SnHg3Hf4O12 (Im-3)

This crystal was derived from SnZn3Ti4O12 (Im-3) by replacing Ti by Hf, then replacing Zn by Hg.

How was it computed?
We optimised the atoms and lattice with plane-wave PBEsol in VASP, keeping the symmetry. We then ran the hybrid HSE06@PBE (GPAW) on the result. For comparison we relaxed it with the machine-learned potential MACE-MPA-0.

Computing times, on virtual CPUs of a shared server
Method | k-points | One run
PBEsol (VASP) | 4×4×4 | not given
r2SCAN (VASP) | 4×4×4 | not given
HSE06@PBE (GPAW) | 2×2×2 | 2.3 min on 6 CPUs
MACE-MPA-0 | n/a | under 1 s on 1 CPU
One run is the wall time to compute the 20-atom cell from scratch, at fixed geometry with those k-points, plus any analysis of its bands, orbitals and charges, which differs between methods.

A machine-learned potential finds that this structure, once disturbed, distorts and gains at least 11 meV per atom. Spin-orbit coupling is left out of the properties listed below, though the crystal holds Hg.

What does the calculation predict?
Method | Band gap (eV) | Formation energy (eV/atom) | Volume per atom (Å³) | Bulk modulus (GPa)
PBEsol | 2.08 | −2.358 | 12.91 | n/a
HSE06@PBE | 3.22 | n/a | n/a | n/a
MACE-MPA-0 | n/a | −2.426 | 13.38 | 173

In PBEsol the gap is indirect; the valence edge is mainly O p and Sn s; the conduction edge is mainly O p and Hg s.

What is known of its stability?
At 0 K, MACE-MPA-0 finds it unstable, with imaginary vibration at the zone centre (down to 100i cm⁻¹).

Where are the atoms?
The crystal is cubic (Im-3). Its primitive cell in fractional coordinates:
a, b, c = 6.949, 6.949, 6.949 Å; α, β, γ = 109.47°, 109.47°, 109.47°
O 0.4839 0.2891 0.1948
O 0.5161 0.7109 0.8052
O 0.0943 0.2891 0.8052
O 0.9057 0.7109 0.1948
O 0.7109 0.8052 0.5161
O 0.2891 0.1948 0.4839
O 0.7109 0.1948 0.9057
O 0.2891 0.8052 0.0943
O 0.8052 0.0943 0.2891
O 0.1948 0.9057 0.7109
O 0.1948 0.4839 0.2891
O 0.8052 0.5161 0.7109
Hf 0.5 0.5 0.5
Hf 0.5 0 0
Hf 0 0 0.5
Hf 0 0.5 0
Hg 0 0.5 0.5
Hg 0.5 0.5 0
Hg 0.5 0 0.5
Sn 0 0 0